Crystal record: CaMgLa4Se2S4 (Pm)

CaMgLa4Se2S4 was derived from CaLa2S3 (P-3m1) by making a 1 + 1 superlattice of Ca and Mg (10-10) planes ({211} on the underlying cubic axes), then replacing 33.3% of the S by Se in an ordered pattern.

How was it computed?
VASP relaxed the cell in r2SCAN, with PBE PAW potentials (Mg, S, Ca_sv, Se, La), a 450 eV cutoff, Gaussian smearing of 0.1 eV. A copy was also relaxed with PBEsol (VASP).

Computing times, on virtual CPUs of a shared Intel Xeon server
Method | k-points | One run
r2SCAN (VASP) | 7×4×3 | 3.9 min on 8 CPUs
PBEsol (VASP) | 7×4×3 | 3.1 min on 4 CPUs
MS-PBEl (VASP) | 7×4×3 | 3.1 min on 8 CPUs
One run is the wall time to compute the 12-atom cell from scratch, at fixed geometry with those k-points, plus any analysis of its bands, orbitals and charges, which differs between methods.

The formation energy's elemental references include the S8 molecule. The density of states is a broadened average over interpolated bands, and can be 20% or more from the value at the Fermi level itself.

Where are the atoms?
Monoclinic, Pm (No. 6), with a = 7.165 Å, b = 4.082 Å, c = 10.224 Å, β = 90.1°
S 1a (0.998, 0, 0.4988), 1a (0.324, 0, 0.8464), 1a (0.671, 0, 0.1557), 1b (0.154, 1/2, 0.1441)
Se 1b (0.501, 1/2, 0.4966), 1b (0.848, 1/2, 0.8605)
Mg 1a (0.012, 0, 0.0035)
Ca 1b (0.494, 1/2, 0.0031)
La 1b (0.839, 1/2, 0.3325), 1a (0.320, 0, 0.3295), 1a (0.675, 0, 0.6670), 1b (0.163, 1/2, 0.6622)

What does the calculation predict?
Property | Method and value
Formation energy (eV/atom) | r2SCAN gives −2.189, PBEsol gives −1.973
Volume per atom (Å³) | r2SCAN gives 24.92, PBEsol gives 24.00
Density of states within 0.4 eV of E_F (states/eV per atom) | r2SCAN gives 0.36, PBEsol gives 0.38

It has no band gap in r2SCAN, and the states at the Fermi level are mainly La d and La f.

What is known of its stability?
At 0 K, the machine-learned potential PET-OMat-S finds no imaginary vibration in a supercell of 24 atoms. Its r2SCAN energy of mixing from CaMgLa4S6 and CaMgLa4Se6 in the P2/m structure is +14 meV/atom.